Relaxed structures: Ag

In pure Ag, one Ag atom in 27 was replaced by Al or In. All runs used one cell of 27 atoms, in which the atoms and the lattice relaxed.

Ag (Fm-3m), relaxed in r2SCAN+D3(BJ):
{"group": "Fm-3m", "cell": {"a": 4.069}, "sites": [["Ag", "4a", 0, 0, 0]]}

Al substituting for Ag in Ag (Fm-3m), 1 in 27, relaxed in r2SCAN:
{"group": "Fm-3m", "cell": {"a": 12.295}, "sites": [["Ag", "24e", 0, 0, 0.334], ["Ag", "32f", 0.1668, 0.1668, 0.3332], ["Ag", "48h", 0, 0.1654, 0.1654], ["Al", "4a", 0, 0, 0]]}

Al substituting for Ag in Ag (Fm-3m), 1 in 27, relaxed in PBEsol:
{"group": "Fm-3m", "cell": {"a": 12.15}, "sites": [["Ag", "24e", 0, 0, 0.3339], ["Ag", "32f", 0.1668, 0.1668, 0.3332], ["Ag", "48h", 0, 0.1655, 0.1655], ["Al", "4a", 0, 0, 0]]}

Al substituting for Ag in Ag (Fm-3m), 1 in 27, relaxed in r2SCAN+D3(BJ):
{"group": "Fm-3m", "cell": {"a": 12.196}, "sites": [["Ag", "24e", 0, 0, 0.334], ["Ag", "32f", 0.1667, 0.1667, 0.3333], ["Ag", "48h", 0, 0.1654, 0.1654], ["Al", "4a", 0, 0, 0]]}

Al substituting for Ag in Ag (Fm-3m), 1 in 27, relaxed in HSE06:
{"group": "Fm-3m", "cell": {"a": 12.397}, "sites": [["Ag", "24e", 0, 0, 0.334], ["Ag", "32f", 0.1668, 0.1668, 0.3332], ["Ag", "48h", 0, 0.1652, 0.1652], ["Al", "4a", 0, 0, 0]]}

In substituting for Ag in Ag (Fm-3m), 1 in 27, relaxed in r2SCAN:
{"group": "Fm-3m", "cell": {"a": 12.353}, "sites": [["Ag", "24e", 0, 0, 0.334], ["Ag", "32f", 0.1667, 0.1667, 0.3333], ["Ag", "48h", 0, 0.1678, 0.1678], ["In", "4a", 0, 0, 0]]}

In substituting for Ag in Ag (Fm-3m), 1 in 27, relaxed in PBEsol:
{"group": "Fm-3m", "cell": {"a": 12.202}, "sites": [["Ag", "24e", 0, 0, 0.3339], ["Ag", "32f", 0.1667, 0.1667, 0.3333], ["Ag", "48h", 0, 0.1677, 0.1677], ["In", "4a", 0, 0, 0]]}

In substituting for Ag in Ag (Fm-3m), 1 in 27, relaxed in r2SCAN+D3(BJ):
{"group": "Fm-3m", "cell": {"a": 12.252}, "sites": [["Ag", "24e", 0, 0, 0.3339], ["Ag", "32f", 0.1667, 0.1667, 0.3333], ["Ag", "48h", 0, 0.1677, 0.1677], ["In", "4a", 0, 0, 0]]}

In substituting for Ag in Ag (Fm-3m), 1 in 27, relaxed in HSE06:
{"group": "Fm-3m", "cell": {"a": 12.455}, "sites": [["Ag", "24e", 0, 0, 0.334], ["Ag", "32f", 0.1667, 0.1667, 0.3333], ["Ag", "48h", 0, 0.1676, 0.1676], ["In", "4a", 0, 0, 0]]}
